Relaxed structures: Sb4Se3Te3

One point defect at a time was put into Sb4Se3Te3: Te vacancy (3-fold site); Se-on-Te antisite (6-fold site). The perfect cell has 30 atoms. Its lattice was held, and the atoms relaxed.

Sb4Se3Te3 (P-1), relaxed in r2SCAN (VASP):
{"group": "P-1", "cell": {"a": 4.176, "b": 7.231, "c": 10.612, "alpha": 95.89, "beta": 101.35, "gamma": 90.0}, "sites": [["Sb", "2i", 0.094, 0.7057, 0.1906], ["Sb", "2i", 0.4095, 0.8188, 0.8172], ["Se", "1a", 0, 0, 0], ["Se", "2i", 0.332, 0.1139, 0.6637], ["Te", "1e", 0.5, 0.5, 0], ["Te", "2i", 0.1738, 0.3812, 0.3489]]}

Sb4Se3Te3 (P-1), relaxed in LDA (CP2K):
{"group": "P-1", "cell": {"a": 4.144, "b": 7.178, "c": 9.873, "alpha": 96.57, "beta": 102.12, "gamma": 90.0}, "sites": [["Sb", "2i", 0.1019, 0.7105, 0.2033], ["Sb", "2i", 0.4043, 0.818, 0.8086], ["Se", "1a", 0, 0, 0], ["Se", "2i", 0.3188, 0.1054, 0.6382], ["Te", "1e", 0.5, 0.5, 0], ["Te", "2i", 0.1836, 0.3847, 0.3705]]}

A neutral Te vacancy (3-fold site) in Sb4Se3Te3 (P-1), 30-atom cell, relaxed in r2SCAN (VASP):
29
Lattice="0.8091 4.1761 -7.1852 -10.4046 -2.0881 -0.0766 -0.8091 8.3522 7.1852" pbc="T T T"
Sb -7.64 3.499 -5.959
Sb -1.515 4.216 -5.063
Te -9.999 4.158 -3.655
Te 0.322 2.12 -3.648
Te -3.402 4.12 -2.861
Te -3.378 8.322 -2.705
Sb -8.165 6.365 -2.246
Sb -8.404 2.213 -1.957
Sb -1.855 2.103 -1.477
Sb -1.597 6.285 -1.252
Sb -1.824 10.363 -1.345
Se -6.803 8.446 -0.917
Se -6.827 -0.155 -0.79
Se -6.826 4.137 -0.806
Se -10.207 2.12 -0.081
Se -0.191 8.287 0.008
Se -3.721 2.143 0.822
Se -3.623 6.206 0.788
Se -3.631 10.366 0.78
Sb -8.54 8.733 1.126
Sb -8.476 4.226 1.368
Sb -2.457 4.182 2.122
Sb -2.229 8.384 2.081
Te -6.948 6.414 2.667
Te -7.055 2.122 2.796
Te -10.807 4.147 3.521
Te -4.203 8.358 4.439
Sb -8.89 6.327 4.834
Se -11.114 6.308 7.055

A neutral Te vacancy (3-fold site) in Sb4Se3Te3 (P-1), 30-atom cell, relaxed in PBEsol (VASP):
29
Lattice="0.817 4.1447 -7.1374 -9.7771 -2.0724 0.006 -0.817 8.2895 7.1374" pbc="T T T"
Sb -7.145 3.716 -5.771
Sb -1.417 4.144 -5.074
Te 0.406 2.106 -3.615
Te -9.357 4.137 -3.583
Te -3.288 4.131 -2.789
Te -3.322 8.25 -2.733
Sb -7.568 6.215 -2.068
Sb -7.763 2.08 -1.9
Sb -1.757 2.091 -1.383
Sb -1.603 6.249 -1.259
Sb -1.764 10.319 -1.316
Se -6.202 8.347 -0.774
Se -6.248 -0.053 -0.725
Se -6.228 4.133 -0.733
Se -9.629 2.042 0.025
Se -0.031 8.29 0.008
Se -3.608 2.091 0.744
Se -3.558 6.222 0.753
Se -3.593 10.331 0.77
Sb -7.978 8.668 1.307
Sb -8.005 4.184 1.382
Sb -2.295 4.143 2.111
Sb -2.188 8.298 2.08
Te -6.452 6.349 2.71
Te -6.52 1.98 2.75
Te -0.419 6.191 3.565
Te -4.125 8.314 4.369
Sb -8.348 6.237 4.976
Se -10.581 6.22 7.079

A neutral Te vacancy (3-fold site) in Sb4Se3Te3 (P-1), 30-atom cell, relaxed in LDA (CP2K):
29
Lattice="0.821 4.1444 -7.1306 -9.6534 -2.0722 0.0259 -0.821 8.2889 7.1306" pbc="T T T"
Sb -7.027 3.724 -5.746
Sb -1.413 4.144 -5.071
Te 0.409 2.105 -3.608
Te -9.229 4.135 -3.556
Te -3.27 4.111 -2.781
Te -3.293 8.254 -2.73
Sb -7.442 6.217 -2.042
Sb -7.618 2.078 -1.884
Sb -1.741 2.088 -1.37
Sb -1.591 6.243 -1.258
Sb -1.759 10.329 -1.31
Se -6.121 -0.058 -0.695
Se -6.104 4.139 -0.704
Se -6.08 8.347 -0.745
Se -9.487 2.039 0.031
Se -0.036 8.287 0.007
Se -3.606 2.089 0.741
Se -3.554 6.223 0.747
Se -3.589 10.331 0.763
Sb -7.864 8.66 1.33
Sb -7.906 4.182 1.386
Sb -2.291 4.146 2.102
Sb -2.187 8.299 2.071
Te -6.364 6.344 2.721
Te -6.421 1.986 2.76
Te -0.419 6.193 3.562
Te -4.108 8.325 4.371
Sb -8.236 6.236 5
Se -10.461 6.221 7.098

A neutral Se-on-Te antisite (6-fold site) in Sb4Se3Te3 (P-1), 30-atom cell, relaxed in r2SCAN (VASP):
{"group": "P-1", "cell": {"a": 8.35, "b": 10.612, "c": 11.047, "alpha": 94.68, "beta": 100.87, "gamma": 100.79}, "sites": [["Sb", "2i", 0.0139, 0.8159, 0.1984], ["Sb", "2i", 0.1663, 0.1852, 0.4605], ["Sb", "2i", 0.172, 0.8162, 0.8746], ["Sb", "2i", 0.3205, 0.1744, 0.1321], ["Sb", "2i", 0.3484, 0.8148, 0.5281], ["Sb", "2i", 0.4963, 0.8132, 0.1989], ["Se", "1a", 0, 0, 0], ["Se", "1d", 0.5, 0, 0], ["Se", "2i", 0.1407, 0.325, 0.2497], ["Se", "2i", 0.1882, 0.6651, 0.0717], ["Se", "2i", 0.3322, 0.0014, 0.3338], ["Se", "2i", 0.4834, 0.3319, 0.602], ["Te", "2i", 0.0204, 0.6506, 0.403], ["Te", "2i", 0.1652, 0.0003, 0.665], ["Te", "2i", 0.3142, 0.3472, 0.9306], ["Te", "2i", 0.3561, 0.6531, 0.7363]]}

A neutral Se-on-Te antisite (6-fold site) in Sb4Se3Te3 (P-1), 30-atom cell, relaxed in LDA (CP2K):
{"group": "P-1", "cell": {"a": 8.288, "b": 9.873, "c": 10.965, "alpha": 94.8, "beta": 100.89, "gamma": 101.77}, "sites": [["Sb", "2i", 0.0128, 0.8071, 0.1957], ["Sb", "2i", 0.1674, 0.8047, 0.8732], ["Sb", "2i", 0.1739, 0.2018, 0.4629], ["Sb", "2i", 0.3232, 0.1839, 0.1335], ["Sb", "2i", 0.3463, 0.8079, 0.5277], ["Sb", "2i", 0.493, 0.8037, 0.198], ["Se", "1a", 0, 0, 0], ["Se", "1d", 0.5, 0, 0], ["Se", "2i", 0.1515, 0.3505, 0.2532], ["Se", "2i", 0.1785, 0.6407, 0.0702], ["Se", "2i", 0.3335, 0.0007, 0.3339], ["Se", "2i", 0.4911, 0.3566, 0.6022], ["Te", "2i", 0.015, 0.6282, 0.4001], ["Te", "2i", 0.1656, 0.0002, 0.6654], ["Te", "2i", 0.3189, 0.3689, 0.9334], ["Te", "2i", 0.3504, 0.6315, 0.7348]]}
